Relaxed structures: Hf3TiN4

In Hf3TiN4, one Ti atom in 4 was replaced by V, Zr or Nb. All runs used one cell of 32 atoms, in which the atoms and the lattice relaxed.

V substituting for Ti in Hf3TiN4 (Pm-3m), 1 in 4, spin-polarized, relaxed in PBEsol (VASP):
{"group": "Im-3m", "cell": {"a": 8.866}, "sites": [["Hf", "24h", 0, 0.2501, 0.2501], ["N", "8c", 0.25, 0.25, 0.25], ["N", "12d", 0, 0.25, 0.5], ["N", "12e", 0, 0, 0.2499], ["Ti", "6b", 0, 0, 0.5], ["V", "2a", 0, 0, 0]]}

Zr substituting for Ti in Hf3TiN4 (Pm-3m), 1 in 4, relaxed in PBEsol (VASP):
{"group": "Im-3m", "cell": {"a": 8.905}, "sites": [["Hf", "24h", 0, 0.2512, 0.2512], ["N", "8c", 0.25, 0.25, 0.25], ["N", "12d", 0, 0.25, 0.5], ["N", "12e", 0, 0, 0.256], ["Ti", "6b", 0, 0, 0.5], ["Zr", "2a", 0, 0, 0]]}

Nb substituting for Ti in Hf3TiN4 (Pm-3m), 1 in 4, relaxed in PBEsol (VASP):
{"group": "Im-3m", "cell": {"a": 8.884}, "sites": [["Hf", "24h", 0, 0.25, 0.25], ["N", "8c", 0.25, 0.25, 0.25], ["N", "12d", 0, 0.25, 0.5], ["N", "12e", 0, 0, 0.2563], ["Nb", "2a", 0, 0, 0], ["Ti", "6b", 0, 0, 0.5]]}
